Relaxed structures: ScB2

Hydrostatic pressure was applied to ScB2. The atoms and the lattice relaxed at each pressure.

ScB2 (P6/mmm), at 5 GPa, relaxed in PBEsol (VASP):
{"group": "P6/mmm", "cell": {"a": 3.106, "c": 3.454}, "sites": [["B", "2d", "1/3", "2/3", 0.5], ["Sc", "1a", 0, 0, 0]]}

ScB2 (P6/mmm), at 5 GPa, relaxed in LDA (GPAW):
{"group": "P6/mmm", "cell": {"a": 3.078, "c": 3.42}, "sites": [["B", "2d", "1/3", "2/3", 0.5], ["Sc", "1a", 0, 0, 0]]}

ScB2 (P6/mmm), at 5 GPa, relaxed in r2SCAN (VASP):
{"group": "P6/mmm", "cell": {"a": 3.123, "c": 3.499}, "sites": [["B", "2d", "1/3", "2/3", 0.5], ["Sc", "1a", 0, 0, 0]]}

ScB2 (P6/mmm), at 10 GPa, relaxed in PBEsol (VASP):
{"group": "P6/mmm", "cell": {"a": 3.086, "c": 3.424}, "sites": [["B", "2d", "1/3", "2/3", 0.5], ["Sc", "1a", 0, 0, 0]]}

ScB2 (P6/mmm), at 10 GPa, relaxed in LDA (GPAW):
{"group": "P6/mmm", "cell": {"a": 3.058, "c": 3.392}, "sites": [["B", "2d", "1/3", "2/3", 0.5], ["Sc", "1a", 0, 0, 0]]}

ScB2 (P6/mmm), at 10 GPa, relaxed in r2SCAN (VASP):
{"group": "P6/mmm", "cell": {"a": 3.102, "c": 3.469}, "sites": [["B", "2d", "1/3", "2/3", 0.5], ["Sc", "1a", 0, 0, 0]]}

ScB2 (P6/mmm), at 15 GPa, relaxed in PBEsol (VASP):
{"group": "P6/mmm", "cell": {"a": 3.067, "c": 3.397}, "sites": [["B", "2d", "1/3", "2/3", 0.5], ["Sc", "1a", 0, 0, 0]]}

ScB2 (P6/mmm), at 15 GPa, relaxed in LDA (GPAW):
{"group": "P6/mmm", "cell": {"a": 3.04, "c": 3.366}, "sites": [["B", "2d", "1/3", "2/3", 0.5], ["Sc", "1a", 0, 0, 0]]}

ScB2 (P6/mmm), at 15 GPa, relaxed in r2SCAN (VASP):
{"group": "P6/mmm", "cell": {"a": 3.083, "c": 3.441}, "sites": [["B", "2d", "1/3", "2/3", 0.5], ["Sc", "1a", 0, 0, 0]]}

ScB2 (P6/mmm), at 20 GPa, relaxed in PBEsol (VASP):
{"group": "P6/mmm", "cell": {"a": 3.049, "c": 3.372}, "sites": [["B", "2d", "1/3", "2/3", 0.5], ["Sc", "1a", 0, 0, 0]]}

ScB2 (P6/mmm), at 20 GPa, relaxed in LDA (GPAW):
{"group": "P6/mmm", "cell": {"a": 3.024, "c": 3.342}, "sites": [["B", "2d", "1/3", "2/3", 0.5], ["Sc", "1a", 0, 0, 0]]}

ScB2 (P6/mmm), at 20 GPa, relaxed in r2SCAN (VASP):
{"group": "P6/mmm", "cell": {"a": 3.064, "c": 3.415}, "sites": [["B", "2d", "1/3", "2/3", 0.5], ["Sc", "1a", 0, 0, 0]]}
